Relaxed structures: WO3

In WO3, every O atom was replaced by S or Se. Each began in the structure of WO3, and the atoms and the lattice relaxed within its symmetry.

WS3 (P4/nmm), unstable to distortion according to a learned potential, relaxed in PBEsol (SIESTA) (doubtful: it relaxed to a cell whose proportions differ from the given one's by over 8%):
{"group": "P4/nmm", "origin": 2, "cell": {"a": 6.322, "c": 5.71}, "sites": [["S", "2c", 0.25, 0.25, 0.4722], ["S", "4d", 0, 0, 0], ["W", "2c", 0.25, 0.25, 0.1001]]}

WSe3 (P4/nmm), unstable to distortion according to a learned potential, relaxed in PBEsol (SIESTA) (doubtful: it relaxed to a cell whose proportions differ from the given one's by over 8%):
{"group": "P4/nmm", "origin": 2, "cell": {"a": 6.692, "c": 5.878}, "sites": [["Se", "2c", 0.25, 0.25, 0.4872], ["Se", "4d", 0, 0, 0], ["W", "2c", 0.25, 0.25, 0.102]]}
